CaS2C2O6H6 (R-3)

This crystal was built from CaS2C2O6F6 (R-3) by replacing F by H.

Method
rev-vdW-DF2: plane-wave DFT (VASP), gave the structure
HSE06+D3(BJ): hybrid DFT (VASP), at the rev-vdW-DF2 geometry
r2SCAN+D3(BJ): meta-GGA DFT (GPAW), at the rev-vdW-DF2 geometry

Computing times, on virtual CPUs of a shared Intel Xeon server
Method | k-points | One run
rev-vdW-DF2 (VASP) | 4×4×4 | not given
r2SCAN+D3(BJ) (GPAW) | 4×4×4 | 28 min on 6 CPUs
LC-ωPBE (VASP) | 3×3×3 | not given
HSE06+D3(BJ) (VASP) | 3×3×3 | not given
HSE06+BSE (VASP) | 5×5×5 | not given
One run is the wall time to compute the 17-atom cell from scratch, at fixed geometry with those k-points, plus any analysis of its bands, orbitals and charges, which differs between methods. The time of a method with +BSE in its name includes its semilocal bands and screening, but not the run whose gap it borrows.

The formation energy's elemental references include diamond-cubic C and the S8 molecule.

Structure
The crystal is trigonal (R-3). Its primitive cell in extended XYZ format, in Å:
17
Lattice="-2.7032 -4.6821 0 -5.4064 0 0 2.7032 1.5607 -9.1573" pbc="T T T"
C -5.406 -3.121 -3.561
C 0 0 -5.596
O 0.89 1.101 -7.766
O -6.297 -4.222 -1.391
O -1.399 0.221 -7.766
O -4.008 -3.342 -1.391
O 0.508 -1.322 -7.766
O -5.915 -1.8 -1.391
H -2.404 0.562 -3.902
H -3.002 -3.683 -5.255
H -4.691 -2.363 -3.902
H -0.716 -0.758 -5.255
H -1.015 -2.881 -3.902
H -4.392 -0.24 -5.255
S -5.406 -3.121 -1.783
S 0 0 -7.374
Ca 0 0 0

Properties
Method | Band gap (eV) | Formation energy (eV/atom) | Volume per atom (Å³) | Harmonic-mean electron mass (m_e)
rev-vdW-DF2 | 4.69 | −1.127 | 13.64 | 0.826
HSE06+D3(BJ) | 6.62 | n/a | n/a | n/a
r2SCAN+D3(BJ) | 5.64 | n/a | n/a | 0.785

In rev-vdW-DF2 the gap is indirect; the valence edge is mainly O p. LC-ωPBE typically makes a semiconductor's gap 4.5 eV too wide. The hybrid LC-ωPBE in the program VASP disagrees on the band gap, giving 12.19 eV. Excitons were added by the Bethe-Salpeter equation (HSE06+BSE, in VASP), on PBEsol bands moved rigidly to the gap of HSE06+D3(BJ). In tests, such excitons' binding energies lay up to 35% above those of published calculations. The ions are held still. In a polar crystal their screening weakens the real binding, at times severalfold if it is well under 1 eV. The equation's k-mesh and limited bands can put its refractive index 5% off, or 10% near the absorption edge. HSE06's gap is often 1 to 3 eV too narrow in a wide-gap crystal, and about 1 eV in a thin film, which puts the excitons too low by as much, and an index up to 15% too high. In HSE06+BSE, the lowest direct exciton's binding energy is 1.53 eV, the lowest bright exciton's energy is 5.82 eV and the mean refractive index at 589 nm is 1.56. The binding energy counts from the smallest direct gap, and that exciton is dark or weak.